Relaxed structures: InTaO4

The amount of Pt in InTaO4 was varied, by putting it in place of one Ta atom in cells of 48 and 24 atoms. In each cell the atoms and the lattice relaxed.

Pt substituting for Ta in InTaO4 (P2/c), 12.5% Pt, spin-polarized, relaxed in HSE06:
{"group": "C2", "cell": {"a": 13.953, "b": 11.568, "c": 9.639, "beta": 132.02}, "sites": [["In", "4c", 0.0006, 0.9609, 0.7536], ["In", "4c", 0.0013, 0.4632, 0.2515], ["In", "4c", 0.2489, 0.7878, 0.4979], ["In", "4c", 0.2493, 0.286, 0.9967], ["O", "4c", 0.0741, 0.8148, 0.4431], ["O", "4c", 0.0751, 0.3147, 0.9443], ["O", "4c", 0.0756, 0.3147, 0.4461], ["O", "4c", 0.0769, 0.8101, 0.9508], ["O", "4c", 0.0917, 0.5747, 0.9849], ["O", "4c", 0.0932, 0.0729, 0.9868], ["O", "4c", 0.0933, 0.0717, 0.4855], ["O", "4c", 0.0934, 0.5739, 0.4865], ["O", "4c", 0.1534, 0.1755, 0.7618], ["O", "4c", 0.1567, 0.1784, 0.2633], ["O", "4c", 0.1568, 0.6784, 0.7634], ["O", "4c", 0.1622, 0.6784, 0.2662], ["O", "4c", 0.1738, 0.4371, 0.8041], ["O", "4c", 0.1753, 0.9374, 0.3055], ["O", "4c", 0.1754, 0.4356, 0.3053], ["O", "4c", 0.1763, 0.9368, 0.8095], ["Pt", "2a", 0, 0.6995, 0], ["Ta", "2a", 0, 0.2117, 0], ["Ta", "2b", 0, 0.2115, 0.5], ["Ta", "2b", 0, 0.711, 0.5], ["Ta", "4c", 0.2473, 0.0398, 0.7455], ["Ta", "4c", 0.2499, 0.5404, 0.7501]]}

Pt substituting for Ta in InTaO4 (P2/c), 12.5% Pt, spin-polarized, relaxed in PBEsol:
{"group": "C2", "cell": {"a": 13.96, "b": 11.583, "c": 9.638, "beta": 132.06}, "sites": [["In", "4c", 0.0006, 0.9608, 0.7547], ["In", "4c", 0.0014, 0.4634, 0.2514], ["In", "4c", 0.249, 0.7876, 0.4983], ["In", "4c", 0.2494, 0.2855, 0.9964], ["O", "4c", 0.0738, 0.8155, 0.4428], ["O", "4c", 0.0755, 0.3156, 0.9449], ["O", "4c", 0.0756, 0.3153, 0.4463], ["O", "4c", 0.078, 0.8125, 0.9524], ["O", "4c", 0.0931, 0.5757, 0.9851], ["O", "4c", 0.0933, 0.0721, 0.4844], ["O", "4c", 0.0935, 0.0742, 0.9864], ["O", "4c", 0.0936, 0.5745, 0.486], ["O", "4c", 0.1533, 0.1745, 0.7617], ["O", "4c", 0.1565, 0.1777, 0.2637], ["O", "4c", 0.1568, 0.6779, 0.7635], ["O", "4c", 0.1616, 0.6772, 0.2668], ["O", "4c", 0.1734, 0.4367, 0.8038], ["O", "4c", 0.1753, 0.4344, 0.3047], ["O", "4c", 0.1758, 0.9363, 0.3055], ["O", "4c", 0.1763, 0.9359, 0.8093], ["Pt", "2a", 0, 0.6995, 0], ["Ta", "2a", 0, 0.2119, 0], ["Ta", "2b", 0, 0.2115, 0.5], ["Ta", "2b", 0, 0.7109, 0.5], ["Ta", "4c", 0.2466, 0.0392, 0.7449], ["Ta", "4c", 0.2499, 0.5404, 0.7503]]}

Pt substituting for Ta in InTaO4 (P2/c), 12.5% Pt, spin-polarized, relaxed in r2SCAN:
{"group": "C2", "cell": {"a": 13.975, "b": 11.576, "c": 9.649, "beta": 132.03}, "sites": [["In", "4c", 0.0007, 0.9611, 0.7543], ["In", "4c", 0.0013, 0.4635, 0.2515], ["In", "4c", 0.2491, 0.7876, 0.4985], ["In", "4c", 0.2492, 0.2855, 0.9966], ["O", "4c", 0.0741, 0.8155, 0.4433], ["O", "4c", 0.0753, 0.3156, 0.9447], ["O", "4c", 0.0757, 0.3154, 0.4464], ["O", "4c", 0.0778, 0.8122, 0.9517], ["O", "4c", 0.0929, 0.575, 0.985], ["O", "4c", 0.0934, 0.0719, 0.4848], ["O", "4c", 0.0937, 0.0736, 0.9867], ["O", "4c", 0.0938, 0.5742, 0.4863], ["O", "4c", 0.1531, 0.175, 0.7617], ["O", "4c", 0.1563, 0.178, 0.2634], ["O", "4c", 0.1565, 0.6781, 0.7634], ["O", "4c", 0.1622, 0.6776, 0.2675], ["O", "4c", 0.1735, 0.4365, 0.8037], ["O", "4c", 0.1752, 0.4347, 0.3047], ["O", "4c", 0.1754, 0.9364, 0.3052], ["O", "4c", 0.1762, 0.936, 0.809], ["Pt", "2a", 0, 0.6998, 0], ["Ta", "2a", 0, 0.2122, 0], ["Ta", "2b", 0, 0.212, 0.5], ["Ta", "2b", 0, 0.7113, 0.5], ["Ta", "4c", 0.2468, 0.0392, 0.7449], ["Ta", "4c", 0.25, 0.5399, 0.7502]]}

Pt substituting for Ta in InTaO4 (P2/c), 12.5% Pt, spin-polarized, relaxed in r2SCAN+D3(BJ)-ATM:
{"group": "C2", "cell": {"a": 13.955, "b": 11.553, "c": 9.634, "beta": 132.04}, "sites": [["In", "4c", 0.0007, 0.9612, 0.7543], ["In", "4c", 0.0013, 0.4637, 0.2515], ["In", "4c", 0.2491, 0.7875, 0.4985], ["In", "4c", 0.2493, 0.2853, 0.9966], ["O", "4c", 0.0742, 0.8159, 0.4436], ["O", "4c", 0.0754, 0.3159, 0.945], ["O", "4c", 0.0758, 0.3157, 0.4466], ["O", "4c", 0.078, 0.8125, 0.952], ["O", "4c", 0.093, 0.5752, 0.9849], ["O", "4c", 0.0935, 0.0721, 0.4846], ["O", "4c", 0.0938, 0.0738, 0.9865], ["O", "4c", 0.0939, 0.5744, 0.4862], ["O", "4c", 0.1529, 0.1748, 0.7618], ["O", "4c", 0.1562, 0.1778, 0.2636], ["O", "4c", 0.1564, 0.6778, 0.7636], ["O", "4c", 0.1622, 0.6776, 0.2676], ["O", "4c", 0.1733, 0.4361, 0.8035], ["O", "4c", 0.175, 0.4343, 0.3045], ["O", "4c", 0.1753, 0.936, 0.305], ["O", "4c", 0.1761, 0.9356, 0.8089], ["Pt", "2a", 0, 0.7, 0], ["Ta", "2a", 0, 0.2124, 0], ["Ta", "2b", 0, 0.2122, 0.5], ["Ta", "2b", 0, 0.7115, 0.5], ["Ta", "4c", 0.2468, 0.039, 0.7449], ["Ta", "4c", 0.2499, 0.5397, 0.7502]]}

Pt substituting for Ta in InTaO4 (P2/c), 25% Pt, spin-polarized, relaxed in HSE06:
24
Lattice="-4.6535 0 -5.1787 4.9565 0 -5.2225 -4.805 -5.7685 0.0219" pbc="T T T"
Ta -2.093 -3.853 -9.09
In 0.265 -0.974 -9.101
O -5.709 -5.026 -8.315
O -1.156 -2.245 -8.173
O -3.211 -3.465 -7.438
O 1.36 -0.683 -7.282
In -4.644 -4.775 -6.485
Pt -2.213 -2.016 -6.49
O -1.02 -0.741 -5.694
O 3.824 -0.683 -5.742
O -6.006 -3.487 -5.49
O -1.215 -3.465 -5.541
O 1.515 -2.294 -4.913
O -3.271 -2.245 -4.807
O -3.541 -5.073 -4.672
O -8.327 -5.026 -4.62
Ta -2.334 -3.853 -3.89
In 0.114 -1.065 -3.9
O -5.841 -5.073 -3.085
O -1.287 -2.294 -2.888
O -3.377 -3.487 -2.267
O 1.247 -0.741 -2.107
In -4.738 -4.775 -1.272
Ta -2.365 -1.882 -1.289

Pt substituting for Ta in InTaO4 (P2/c), 25% Pt, spin-polarized, relaxed in PBEsol:
24
Lattice="-4.6564 0 -5.1796 4.9553 0 -5.2195 -4.8059 -5.7794 0.02" pbc="T T T"
Ta -2.097 -3.867 -9.092
In 0.262 -0.98 -9.099
O -5.715 -5.048 -8.318
O -1.15 -2.262 -8.164
O -3.23 -3.461 -7.452
O 1.358 -0.676 -7.279
In -4.652 -4.783 -6.481
Pt -2.216 -2.019 -6.489
O -1.027 -0.715 -5.68
O 3.821 -0.676 -5.74
O -6 -3.479 -5.486
O -1.203 -3.461 -5.527
O 1.514 -2.311 -4.914
O -3.283 -2.262 -4.815
O -3.541 -5.093 -4.673
O -8.329 -5.048 -4.621
Ta -2.335 -3.867 -3.887
In 0.112 -1.079 -3.9
O -5.846 -5.093 -3.086
O -1.29 -2.311 -2.885
O -3.388 -3.479 -2.273
O 1.251 -0.715 -2.12
In -4.736 -4.783 -1.278
Ta -2.366 -1.885 -1.29

Pt substituting for Ta in InTaO4 (P2/c), 25% Pt, spin-polarized, relaxed in r2SCAN:
24
Lattice="-4.6605 0 -5.1893 4.9606 0 -5.2301 -4.8106 -5.7751 0.0204" pbc="T T T"
Ta -2.097 -3.866 -9.11
In 0.263 -0.976 -9.117
O -5.721 -5.043 -8.33
O -1.15 -2.256 -8.188
O -3.229 -3.468 -7.464
O 1.361 -0.676 -7.295
In -4.653 -4.778 -6.496
Pt -2.218 -2.015 -6.502
O -1.023 -0.719 -5.694
O 3.824 -0.676 -5.75
O -6.008 -3.484 -5.497
O -1.207 -3.468 -5.54
O 1.512 -2.303 -4.926
O -3.285 -2.256 -4.816
O -3.543 -5.087 -4.683
O -8.335 -5.043 -4.633
Ta -2.339 -3.866 -3.894
In 0.113 -1.074 -3.907
O -5.853 -5.087 -3.091
O -1.287 -2.303 -2.888
O -3.389 -3.484 -2.276
O 1.248 -0.719 -2.121
In -4.743 -4.778 -1.278
Ta -2.368 -1.878 -1.292

Pt substituting for Ta in InTaO4 (P2/c), 25% Pt, spin-polarized, relaxed in r2SCAN+D3(BJ)-ATM:
24
Lattice="-4.6526 0 -5.1821 4.9518 0 -5.2226 -4.8022 -5.7634 0.0202" pbc="T T T"
Ta -2.093 -3.86 -9.097
In 0.262 -0.975 -9.104
O -5.713 -5.037 -8.317
O -1.147 -2.252 -8.176
O -3.225 -3.459 -7.454
O 1.359 -0.671 -7.286
In -4.646 -4.767 -6.487
Pt -2.214 -2.009 -6.493
O -1.023 -0.713 -5.685
O 3.817 -0.671 -5.74
O -5.994 -3.474 -5.488
O -1.203 -3.459 -5.531
O 1.506 -2.301 -4.921
O -3.281 -2.252 -4.81
O -3.537 -5.081 -4.678
O -8.32 -5.037 -4.628
Ta -2.335 -3.86 -3.889
In 0.112 -1.074 -3.902
O -5.843 -5.081 -3.085
O -1.282 -2.301 -2.883
O -3.386 -3.474 -2.275
O 1.247 -0.713 -2.119
In -4.734 -4.767 -1.276
Ta -2.364 -1.873 -1.29
